Relaxed structures: ScNbGa2

The outermost plane of Nb on both faces of a (110) film of ScNbGa2 was replaced by Ti, Hf or Ta. The film has 16 atoms in its cell. They relaxed, at the in-plane lattice that an earlier step gave it.

A (110) film of ScNbGa2, about 8 Å thick, relaxed in PBEsol (VASP):
16
Lattice="8.0824 0 0 0 4.0846 0 0 0 19.1188" pbc="T T F"
Sc 0 2.042 6.308
Ga 2.102 0 6.482
Ga 5.981 0 6.482
Nb 4.041 2.042 6.659
Sc 0 0 8.532
Ga 2.021 2.042 8.498
Ga 6.061 2.042 8.498
Nb 4.041 0 8.58
Nb 4.041 2.042 10.539
Ga 2.021 0 10.621
Ga 6.061 0 10.621
Sc 0 2.042 10.587
Nb 4.041 0 12.459
Ga 2.102 2.042 12.637
Ga 5.981 2.042 12.637
Sc 0 0 12.811

A (110) film of ScNbGa2, about 8 Å thick, with Ti for the outermost Nb, relaxed in PBEsol (VASP):
16
Lattice="8.0824 0 0 0 4.0846 0 0 0 19.5077" pbc="T T F"
Sc 0 2.042 6.483
Ga 2.097 0 6.735
Ga 5.985 0 6.735
Ti 4.041 2.042 6.862
Sc 0 0 8.732
Ga 2.03 2.042 8.666
Ga 6.053 2.042 8.666
Nb 4.041 0 8.791
Nb 4.041 2.042 10.717
Ga 2.03 0 10.842
Ga 6.053 0 10.842
Sc 0 2.042 10.776
Ti 4.041 0 12.645
Ga 2.097 2.042 12.773
Ga 5.985 2.042 12.773
Sc 0 0 13.025

A (110) film of ScNbGa2, about 8 Å thick, with Hf for the outermost Nb, relaxed in PBEsol (VASP):
16
Lattice="8.0824 0 0 0 4.0846 0 0 0 19.5077" pbc="T T F"
Sc 0 2.042 6.459
Ga 2.046 0 6.711
Ga 6.036 0 6.711
Hf 4.041 2.042 6.7
Sc 0 0 8.729
Ga 2.024 2.042 8.671
Ga 6.058 2.042 8.671
Nb 4.041 0 8.79
Nb 4.041 2.042 10.718
Ga 2.024 0 10.837
Ga 6.058 0 10.837
Sc 0 2.042 10.778
Hf 4.041 0 12.807
Ga 2.046 2.042 12.796
Ga 6.036 2.042 12.796
Sc 0 0 13.048

A (110) film of ScNbGa2, about 8 Å thick, with Ta for the outermost Nb, relaxed in PBEsol (VASP):
16
Lattice="8.0824 0 0 0 4.0846 0 0 0 19.5077" pbc="T T F"
Sc 0 2.042 6.489
Ga 2.108 0 6.655
Ga 5.975 0 6.655
Ta 4.041 2.042 6.87
Sc 0 0 8.719
Ga 2.018 2.042 8.698
Ga 6.064 2.042 8.698
Nb 4.041 0 8.768
Nb 4.041 2.042 10.74
Ga 2.018 0 10.809
Ga 6.064 0 10.809
Sc 0 2.042 10.789
Ta 4.041 0 12.637
Ga 2.108 2.042 12.853
Ga 5.975 2.042 12.853
Sc 0 0 13.019
